Relaxed structures: MgLu3Rh3Zn2

In MgLu3Rh3Zn2, a fraction x of the Zn atoms was replaced by Cu. Every composition used one cell of 9 atoms with 2 of these sites, and the atoms and the lattice relaxed.

MgLu3Rh3ZnCu (Pm), relaxed in PBEsol (VASP):
{"group": "Pm", "cell": {"a": 6.915, "b": 3.86, "c": 6.924, "beta": 119.84}, "sites": [["Cu", "1b", 0.4021, 0.5, 0.1536], ["Lu", "1a", 0.0044, 0, 0.0012], ["Lu", "1a", 0.394, 0, 0.8164], ["Lu", "1a", 0.8071, 0, 0.3906], ["Mg", "1b", 0.6407, 0.5, 0.6404], ["Rh", "1a", 0.391, 0, 0.3936], ["Rh", "1b", 0.0668, 0.5, 0.7309], ["Rh", "1b", 0.7341, 0.5, 0.0661], ["Zn", "1b", 0.1531, 0.5, 0.4006]]}

MgLu3Rh3Cu2 (Amm2), relaxed in PBEsol (VASP):
{"group": "Amm2", "cell": {"a": 3.914, "b": 11.697, "c": 6.892}, "sites": [["Cu", "4e", 0.5, 0.1199, 0.2758], ["Lu", "2a", 0, 0, 0.0034], ["Lu", "4d", 0, 0.2109, 0.6036], ["Mg", "2b", 0.5, 0, 0.6374], ["Rh", "2a", 0, 0, 0.3956], ["Rh", "4e", 0.5, 0.1682, 0.899]]}
